Relaxed structures: Al2GeSe

Films of Al2GeSe with (110) faces were cut to different thicknesses. Each has the bulk's composition, and bare surfaces. The in-plane lattice was held at the bulk's, and all atoms relaxed.

The (110) surface of Al2GeSe (I-42d), 4.1 Å film, relaxed in r2SCAN (VASP):
8
Lattice="7.059 -0.0013 0 -2.4234 6.63 0 0 0 15.1549" pbc="T T F"
Ge 2.086 3.355 6.068
Se 6.888 0.182 6.721
Al 2.485 5.446 7.21
Al 0.182 2.616 7.453
Al 3.712 2.615 7.702
Al -1.044 5.447 7.945
Se 3.359 0.183 8.434
Ge 5.616 3.354 9.086

The (110) surface of Al2GeSe (I-42d), 4.1 Å film, relaxed in PBEsol (GPAW):
8
Lattice="7.0683 0.0003 0 -2.4251 6.6393 0 0 0 15.1549" pbc="T T F"
Ge 2.08 3.358 6.028
Se 6.893 0.197 6.714
Al 2.493 5.443 7.23
Al 0.195 2.621 7.477
Al 3.729 2.622 7.678
Al -1.042 5.443 7.925
Se 3.359 0.197 8.441
Ge 5.614 3.358 9.127

The (110) surface of Al2GeSe (I-42d), 6.1 Å film, relaxed in r2SCAN (VASP):
12
Lattice="7.059 -0.0013 0 -2.4234 6.63 0 0 0 17.1802" pbc="T T F"
Ge 2.368 3.204 6.09
Se 7.007 0.118 6.601
Al 0.179 2.579 7.006
Al 2.546 5.454 7.006
Al 3.293 2.693 8.374
Se 3.401 0.089 8.59
Ge 5.611 3.479 8.59
Al -1.506 5.928 8.806
Al -0.044 2.262 10.174
Al 2.704 5.68 10.175
Se 2.188 3.322 10.58
Ge -2.303 6.621 11.091

The (110) surface of Al2GeSe (I-42d), 6.1 Å film, relaxed in PBEsol (GPAW):
12
Lattice="7.0683 0.0003 0 -2.4251 6.6393 0 0 0 17.1802" pbc="T T F"
Ge 2.4 3.263 6.086
Se -0.027 0.16 6.522
Al 0.273 2.553 7.135
Al 2.659 5.466 7.174
Al 3.172 2.695 8.451
Se 3.376 0.111 8.59
Ge 5.535 3.544 8.59
Al -1.546 6.055 8.729
Al 0.017 2.188 10.046
Al 2.743 5.586 10.006
Se 2.162 3.29 10.658
Ge -2.345 6.585 11.095

The (110) surface of Al2GeSe (I-42d), 8.1 Å film, relaxed in r2SCAN (VASP):
16
Lattice="7.059 -0.0013 0 -2.4234 6.63 0 0 0 19.2056" pbc="T T F"
Ge 2.389 3.18 6.139
Se 6.965 0.084 6.51
Al 0.234 2.498 7.096
Al 2.533 5.421 7.089
Al 3.427 2.642 8.319
Se 3.429 0.062 8.588
Al -1.411 5.871 8.574
Ge 5.716 3.442 8.651
Ge 6.928 0.127 10.555
Al -0.199 2.556 10.632
Se 2.218 3.377 10.618
Al 2.215 5.957 10.886
Al 3.745 2.106 12.116
Al -0.977 5.813 12.109
Se 5.754 3.399 12.695
Ge 1.178 6.495 13.067

The (110) surface of Al2GeSe (I-42d), 8.1 Å film, relaxed in PBEsol (GPAW):
16
Lattice="7.0683 0.0003 0 -2.4251 6.6393 0 0 0 19.2056" pbc="T T F"
Ge 2.409 3.15 6.159
Se 6.97 0.109 6.455
Al 0.248 2.492 7.181
Al 2.6 5.395 7.16
Al 3.398 2.633 8.385
Al -1.426 5.924 8.525
Se 3.428 0.053 8.583
Ge 5.692 3.482 8.698
Ge 6.905 0.163 10.508
Se 2.216 3.373 10.622
Al -0.213 2.604 10.68
Al 2.185 5.953 10.821
Al 3.812 2.075 12.046
Al -0.965 5.812 12.025
Se 5.758 3.428 12.75
Ge 1.196 6.469 13.046

The (110) surface of Al2GeSe (I-42d), 10.1 Å film, relaxed in r2SCAN (VASP):
20
Lattice="7.059 -0.0013 0 -2.4234 6.63 0 0 0 21.2309" pbc="T T F"
Ge 2.404 3.138 6.142
Se 7.008 0.045 6.554
Al 2.561 5.388 7.047
Al 0.249 2.474 7.104
Al 3.397 2.654 8.367
Se 3.442 0.058 8.511
Al -1.372 5.829 8.627
Ge 5.706 3.398 8.651
Ge 6.988 0.048 10.615
Al -0.167 2.494 10.588
Se 2.235 3.372 10.615
Al 2.235 5.93 10.643
Ge 3.402 0.103 12.58
Al -1.31 5.917 12.604
Se 5.762 3.376 12.72
Al 3.309 2.527 12.864
Al 2.397 5.546 14.127
Al 0.453 2.375 14.184
Se 6.998 0.03 14.677
Ge 2.513 3.294 15.089

The (110) surface of Al2GeSe (I-42d), 10.1 Å film, relaxed in PBEsol (GPAW):
20
Lattice="7.0683 0.0003 0 -2.4251 6.6393 0 0 0 21.2309" pbc="T T F"
Ge 2.425 3.121 6.133
Se 7.025 0.058 6.537
Al 2.608 5.368 7.111
Al 0.271 2.476 7.159
Al 3.376 2.644 8.389
Se 3.434 0.06 8.493
Al -1.38 5.858 8.611
Ge 5.688 3.413 8.672
Ge 6.986 0.058 10.615
Al -0.173 2.519 10.619
Se 2.233 3.382 10.615
Al 2.218 5.938 10.612
Ge 3.389 0.126 12.559
Al -1.332 5.926 12.619
Se 5.765 3.393 12.738
Al 3.318 2.561 12.842
Al 0.496 2.348 14.12
Al 2.41 5.535 14.072
Se 6.999 0.021 14.694
Ge 2.543 3.291 15.098
